Relaxed structures: FeTi2P2Cl2

Films of FeTi2P2Cl2 with (010) faces were cut to different thicknesses. Each has the bulk's composition, and bare surfaces. Indices refer to the conventional cell of the ordered crystal (Cm). The in-plane lattice was held at the bulk's, and all atoms relaxed.

The (010) surface of FeTi2P2Cl2 (Cm), 8.2 Å film, relaxed in PBEsol (doubtful):
35
Lattice="5.7699 0.0011 0 -1.722 12.6204 0 0 0 19.5276" pbc="T T F"
P 0.168 4.372 5.85
Cl 3.973 8.53 6.068
Cl 2.232 1.8 6.312
Ti 4.031 3.307 6.708
Ti 0.177 9.545 6.84
P 1.69 11.285 6.823
Fe 5.094 4.911 7.808
Ti 1.122 3.347 7.905
Cl 5.014 1.645 8.125
P 2.896 4.962 8.135
Cl 1.274 7.914 8.076
Ti 3.096 9.676 8.072
Fe 3.161 11.991 8.157
P -0.65 11.114 8.307
Cl 2.079 1.837 9.763
Ti 4.012 3.362 9.763
P 0.348 4.897 9.763
Fe 4.085 5.765 9.763
Cl 4.073 8.017 9.765
Ti 0.335 9.465 9.764
P 1.996 11.329 9.766
P -0.649 11.114 11.224
Cl 5.013 1.645 11.401
P 2.897 4.961 11.391
Fe 3.162 11.99 11.374
Cl 1.274 7.913 11.452
Ti 3.096 9.676 11.457
Ti 1.122 3.347 11.62
Fe 5.094 4.912 11.717
Ti 0.177 9.542 12.69
P 1.686 11.286 12.704
Ti 4.031 3.307 12.819
Cl 2.23 1.8 13.214
Cl 3.972 8.529 13.461
P 0.168 4.372 13.675
